ZrIrP (P-62m)

The starting structure is a calculated one from the Alexandria database (agm002233908).

Method
The DFT code relaxed the cell in PBEsol, with the DFT code's soft PAW datasets, plane waves to 420 eV, Gaussian smearing of 0.1 eV. A copy was also relaxed with the hybrid HSE06 and the machine-learned potential PET-MAD-S 1.6.

Computing times, on virtual CPUs of a shared AMD EPYC server
Method | k-points | One run
PBEsol | 6×6×8 | 36 s on 1 CPU
r2SCAN | 6×6×8 | 65 s on 1 CPU
HSE06 | 6×6×8 | 1.7 min on 6 CPUs
PET-MAD-S 1.6 | n/a | under 1 s on 1 CPU
One run is the wall time to compute the 9-atom cell from scratch, at fixed geometry with those k-points, plus any analysis of its bands, orbitals and charges, which differs between methods.

The formation energy's elemental references include orthorhombic P. HSE06 tends to make a metal's bands too wide and its moments too large, so a GGA is often nearer to measurement. The density of states is a broadened average over interpolated bands, and can be 20% or more from the value at the Fermi level itself.

Properties
Property | Method and value
Formation energy (eV/atom) | PBEsol gives −1.185, HSE06 gives −1.289, PET-MAD-S 1.6 gives −1.214
Volume per atom (Å³) | PBEsol gives 15.17, HSE06 gives 15.26, PET-MAD-S 1.6 gives 15.49
Bulk modulus (GPa) | PBEsol gives 233, PET-MAD-S 1.6 gives 195
Density of states at E_F (states/eV per atom) | PBEsol gives 0.70, HSE06 gives 0.48
Shear modulus (GPa) | PBEsol gives 80, PET-MAD-S 1.6 gives 84

It has no band gap in PBEsol, and the states at the Fermi level are mainly Ir d and Zr d. It has none in HSE06 either.

Stability
At 0 K, PBEsol finds no imaginary vibration in a supercell of 108 atoms, though r2SCAN in a DFT program finds an imaginary vibration in a supercell of 108 atoms, which may only come from too few k-points.

Structure
The crystal is hexagonal (P-62m). Its primitive cell in POSCAR format:
ZrIrP
1.0
6.3752 0 0
-3.1876 5.5211 0
0 0 3.8792
P Zr Ir
3 3 3
Direct
0 0 0
0.3333 0.6667 0.5
0.6667 0.3333 0.5
0.4103 0 0
0.5897 0.5897 0
0 0.4103 0
0.7454 0 0.5
0.2546 0.2546 0.5
0 0.7454 0.5